Relaxed structures: HgO

The amount of H in HgO was varied, by putting it in place of one O atom in cells of 54, 24 and 12 atoms. In each cell the atoms and the lattice relaxed.

HgO (P3221), relaxed in optB88-vdW (VASP):
{"group": "P3_221", "cell": {"a": 3.642, "c": 8.825}, "sites": [["Hg", "3a", 0, 0.2503, "1/3"], ["O", "3b", 0, 0.5309, "5/6"]]}

H substituting for O in HgO (P3221), 3.7% H, relaxed in r2SCAN+D3(BJ) (our DFT code):
54
Lattice="0 6.171 8.71 -5.38 3.1063 -8.7251 -5.38 -3.1063 8.7251" pbc="T T T"
Hg -5.852 3.847 -5.835
Hg -4.445 3.092 -2.957
O -4.543 1.691 -1.468
O -6.325 4.756 -1.468
O -8.16 1.686 -1.444
Hg -5.833 2.313 -0.012
Hg -2.262 2.351 -0.023
Hg -4.051 5.403 -0.001
H -8.553 -0.002 1.453
O -5.266 -0.002 1.453
O -1.721 -0.002 1.453
O -7.076 2.959 1.491
O -3.467 3.117 1.451
O -5.284 6.158 1.464
Hg -7.656 0.76 2.779
Hg -4.035 0.773 2.9
Hg -5.856 3.799 2.92
Hg -9.431 3.869 2.892
Hg -2.24 3.858 2.91
Hg -7.642 6.922 2.914
Hg -4.084 6.846 2.957
O -9.798 1.343 4.216
O -6.364 1.393 4.297
O -2.691 1.419 4.315
O -4.562 4.517 4.347
O -2.78 7.586 4.335
O -8.142 4.518 4.352
O -0.945 4.516 4.359
O -6.361 7.604 4.366
Hg -6.304 -0.016 5.773
Hg -2.672 -0.009 5.789
Hg -8.079 3.083 5.808
Hg -4.497 3.083 5.808
Hg -0.898 3.083 5.808
Hg -6.304 6.182 5.843
Hg -2.672 6.175 5.827
O -6.361 -1.438 7.251
O -8.142 1.649 7.265
O -4.562 1.649 7.269
O -2.691 4.747 7.302
O -6.364 4.773 7.32
O -9.798 4.824 7.4
Hg -4.084 -0.68 8.66
Hg -2.24 2.308 8.707
Hg -5.856 2.367 8.697
Hg -4.035 5.394 8.717
Hg -0.472 5.425 8.726
Hg -7.656 5.406 8.838
O -7.076 3.208 10.126
O -5.284 0.009 10.153
O -3.467 3.049 10.166
Hg -5.833 3.854 11.628
O -4.543 4.476 13.084
Hg -4.445 3.075 14.574

H substituting for O in HgO (P3221), 3.7% H, relaxed in rVV10 (our DFT code):
54
Lattice="0 6.2912 8.8242 -5.4727 3.1584 -8.8335 -5.4727 -3.1584 8.8335" pbc="T T T"
Hg -5.97 3.947 -5.909
Hg -4.487 3.147 -2.994
O -8.288 1.689 -1.453
O -4.609 1.697 -1.485
O -6.421 4.821 -1.485
Hg -5.949 2.331 -0.012
Hg -2.318 2.363 -0.02
Hg -4.141 5.473 0.001
H -8.688 -0.001 1.472
O -5.383 -0.001 1.472
O -1.779 -0.001 1.472
O -7.228 3.025 1.508
O -3.556 3.177 1.472
O -5.403 6.278 1.485
Hg -7.804 0.81 2.825
Hg -4.123 0.817 2.939
Hg -9.614 3.974 2.933
Hg -5.976 3.904 2.959
Hg -2.298 3.958 2.951
Hg -4.17 7 2.998
Hg -7.791 7.083 2.954
O -9.945 1.391 4.258
O -6.453 1.451 4.36
O -2.728 1.472 4.375
O -8.274 4.631 4.413
O -4.628 4.627 4.405
O -0.949 4.626 4.419
O -6.459 7.775 4.426
O -2.815 7.758 4.387
Hg -6.378 -0.011 5.851
Hg -2.685 -0.009 5.866
Hg -8.191 3.144 5.884
Hg -4.542 3.144 5.884
Hg -0.889 3.144 5.884
Hg -6.378 6.299 5.917
Hg -2.685 6.297 5.902
O -6.459 -1.486 7.342
O -8.274 1.657 7.355
O -4.628 1.661 7.363
O -6.453 4.838 7.408
O -2.728 4.816 7.392
O -9.945 4.897 7.51
Hg -4.17 -0.712 8.77
Hg -2.298 2.331 8.817
Hg -5.976 2.384 8.809
Hg -4.123 5.471 8.828
Hg -0.497 5.5 8.843
Hg -7.804 5.478 8.943
O -5.403 0.01 10.282
O -3.556 3.112 10.296
O -7.228 3.263 10.26
Hg -5.949 3.957 11.78
O -4.609 4.591 13.253
Hg -4.487 3.141 14.762

H substituting for O in HgO (P3221), 3.7% H, relaxed in HSE06+D3(BJ) (our DFT code):
54
Lattice="0 6.1884 8.6803 -5.3785 3.1037 -8.6873 -5.3785 -3.1037 8.6873" pbc="T T T"
Hg -5.843 3.838 -5.815
Hg -4.442 3.091 -2.962
O -4.55 1.724 -1.469
O -8.171 1.722 -1.439
O -6.336 4.79 -1.449
Hg -5.827 2.329 -0.019
Hg -2.261 2.368 -0.03
Hg -4.052 5.42 0.003
H -8.582 -0.001 1.447
O -5.241 -0.001 1.447
O -1.702 -0.001 1.447
O -3.448 3.123 1.439
O -7.052 2.936 1.493
O -5.265 6.164 1.465
Hg -7.631 0.76 2.731
Hg -4.023 0.768 2.885
Hg -5.855 3.793 2.91
Hg -9.43 3.87 2.885
Hg -2.24 3.854 2.895
Hg -7.639 6.922 2.918
Hg -4.085 6.841 2.956
O -9.78 1.311 4.172
O -6.37 1.361 4.255
O -2.689 1.403 4.289
O -8.148 4.5 4.336
O -4.576 4.502 4.331
O -0.957 4.5 4.337
O -2.793 7.568 4.327
O -6.371 7.592 4.361
Hg -6.318 -0.018 5.733
Hg -2.678 0.003 5.762
Hg -8.089 3.093 5.788
Hg -4.511 3.093 5.788
Hg -0.912 3.093 5.788
Hg -6.318 6.204 5.842
Hg -2.678 6.183 5.813
O -6.371 -1.406 7.214
O -8.148 1.686 7.24
O -4.576 1.684 7.244
O -6.37 4.826 7.32
O -2.689 4.783 7.286
O -9.78 4.876 7.403
Hg -4.085 -0.654 8.619
Hg -2.24 2.332 8.681
Hg -5.855 2.394 8.666
Hg -4.023 5.418 8.691
Hg -0.465 5.452 8.703
Hg -7.631 5.426 8.844
O -5.265 0.023 10.11
O -3.448 3.064 10.136
O -7.052 3.251 10.083
Hg -5.827 3.858 11.595
O -4.55 4.462 13.045
Hg -4.442 3.095 14.537

H substituting for O in HgO (P3221), 8.33% H, relaxed in r2SCAN+D3(BJ) (our DFT code):
24
Lattice="7.1526 0 0 -3.5763 6.1655 -0.0309 0 -0.0417 8.8154" pbc="T T T"
Hg 4.913 2.325 0.025
O 0.118 3.116 1.402
H 2.307 -0.007 1.469
O 5.516 -0.007 1.469
O 3.694 3.035 1.506
Hg 3.031 0.708 2.938
Hg 1.337 3.826 2.882
Hg 6.694 0.727 2.957
Hg 4.895 3.738 2.991
O 2.613 4.468 4.339
O 0.819 1.395 4.399
O 4.428 1.388 4.406
O -0.993 4.474 4.403
Hg 2.657 3.047 5.824
Hg 0.866 -0.028 5.877
Hg 4.487 -0.028 5.877
Hg -0.919 3.063 5.899
O 2.583 1.636 7.32
O 0.852 4.722 7.317
O 4.395 4.714 7.324
O -0.963 1.642 7.384
Hg 1.318 2.371 8.732
Hg -0.545 5.401 8.785
Hg 3.117 5.383 8.766

H substituting for O in HgO (P3221), 8.33% H, relaxed in rVV10 (our DFT code):
24
Lattice="7.2994 0 0 -3.6497 6.2798 -0.0352 0 -0.0486 8.8234" pbc="T T T"
Hg 4.968 2.294 -0.012
Hg -0.577 5.474 0.025
O 0.041 3.22 1.402
H 2.254 -0.008 1.471
O 5.546 -0.008 1.471
O 3.691 3.044 1.504
Hg 3.073 0.79 2.881
Hg 1.318 3.97 2.918
Hg 6.789 0.79 2.951
Hg 4.941 3.833 2.987
O 0.946 1.422 4.321
O 4.514 1.433 4.37
O -0.987 4.61 4.369
O 2.696 4.607 4.388
Hg 1.01 -0.032 5.882
Hg 4.625 -0.032 5.882
Hg -0.85 3.121 5.873
Hg 2.8 3.094 5.856
O -0.954 1.608 7.341
O 2.662 1.605 7.361
O -2.704 4.793 7.408
O 0.864 4.782 7.36
Hg 1.291 2.382 8.742
Hg 3.139 5.425 8.778

H substituting for O in HgO (P3221), 8.33% H, relaxed in HSE06+D3(BJ) (our DFT code):
24
Lattice="7.1634 0 0 -3.5817 6.1643 -0.0325 0 -0.0441 8.7851" pbc="T T T"
Hg 4.93 2.34 0.024
O 0.144 3.116 1.397
H 2.294 -0.007 1.464
O 5.548 -0.007 1.464
O 3.725 3.033 1.499
Hg 3.04 0.691 2.931
Hg 6.707 0.713 2.946
Hg 1.348 3.81 2.872
Hg 4.904 3.728 2.98
O 2.611 4.435 4.323
O 0.812 1.366 4.38
O 4.433 1.352 4.378
O -1.008 4.449 4.389
Hg 2.647 3.042 5.803
Hg 0.859 -0.029 5.857
Hg 4.491 -0.029 5.857
Hg -0.935 3.063 5.878
O 2.574 1.657 7.292
O -2.77 4.739 7.301
O 0.851 4.754 7.303
O -0.97 1.671 7.358
Hg 1.323 2.377 8.701
Hg -0.541 5.415 8.749
Hg 3.126 5.393 8.735

H substituting for O in HgO (P3221), 16.7% H, relaxed in r2SCAN+D3(BJ) (our DFT code):
12
Lattice="3.5092 0 0 -1.7546 3.0087 -0.0646 0 -0.3596 18.4091" pbc="T T T"
H 2.312 -0.03 1.534
Hg 2.78 0.282 3.249
O 0.859 0.95 4.63
Hg -0.896 2.725 6.185
O 2.567 1.368 7.708
Hg 1.351 2.057 9.195
O 1.912 -0.21 10.739
Hg -0.404 0.532 12.218
O 0.812 1.222 13.704
Hg 0.859 -0.136 15.228
O -0.896 1.639 16.782
Hg 1.026 2.307 18.163

H substituting for O in HgO (P3221), 16.7% H, relaxed in rVV10 (our DFT code):
12
Lattice="3.6004 0 0 -1.8002 3.069 -0.0568 0 -0.3161 18.5739" pbc="T T T"
H 2.396 -0.026 1.548
Hg 2.853 0.295 3.293
O 0.912 1.014 4.643
Hg -0.885 2.829 6.261
O 2.624 1.394 7.777
Hg 1.345 2.083 9.289
O 1.908 -0.184 10.835
Hg -0.456 0.617 12.324
O 0.824 1.307 13.835
Hg 0.915 -0.129 15.352
O -0.888 1.687 16.969
Hg 1.053 2.406 18.32

H substituting for O in HgO (P3221), 16.7% H, relaxed in optB88-vdW (VASP):
12
Lattice="3.5884 0 0 -1.7942 3.0633 -0.0645 0 -0.3643 18.4956" pbc="T T T"
H 2.401 -0.03 1.541
Hg 2.836 0.295 3.29
O 0.91 1.003 4.639
Hg -0.874 2.789 6.235
O 2.625 1.339 7.744
Hg 1.332 2.032 9.247
O 1.881 -0.212 10.789
Hg -0.462 0.606 12.267
O 0.831 1.299 13.77
Hg 0.92 -0.15 15.279
O -0.884 1.635 16.875
Hg 1.042 2.343 18.223

H substituting for O in HgO (P3221), 16.7% H, relaxed in r2SCAN+rVV10 (VASP):
12
Lattice="3.5147 0 0 -1.7573 2.9909 -0.0645 0 -0.3578 18.3672" pbc="T T T"
H 2.341 -0.03 1.531
Hg 2.772 0.28 3.259
O 0.883 1.012 4.607
Hg -0.853 2.735 6.186
O 2.589 1.304 7.686
Hg 1.309 1.984 9.18
O 1.832 -0.209 10.714
Hg -0.448 0.59 12.184
O 0.832 1.269 13.677
Hg 0.904 -0.161 15.178
O -0.874 1.561 16.757
Hg 1.015 2.293 18.104

H substituting for O in HgO (P3221), 16.7% H, relaxed in HSE06+D3(BJ) (our DFT code):
12
Lattice="3.5062 0 0 -1.7531 3.0013 -0.0634 0 -0.3533 18.3463" pbc="T T T"
H 2.3 -0.029 1.529
Hg 2.769 0.258 3.247
O 0.858 0.915 4.606
Hg -0.899 2.715 6.165
O 2.558 1.385 7.689
Hg 1.361 2.068 9.165
O 1.937 -0.206 10.702
Hg -0.392 0.521 12.175
O 0.805 1.204 13.652
Hg 0.854 -0.126 15.176
O -0.895 1.674 16.734
Hg 1.016 2.331 18.093
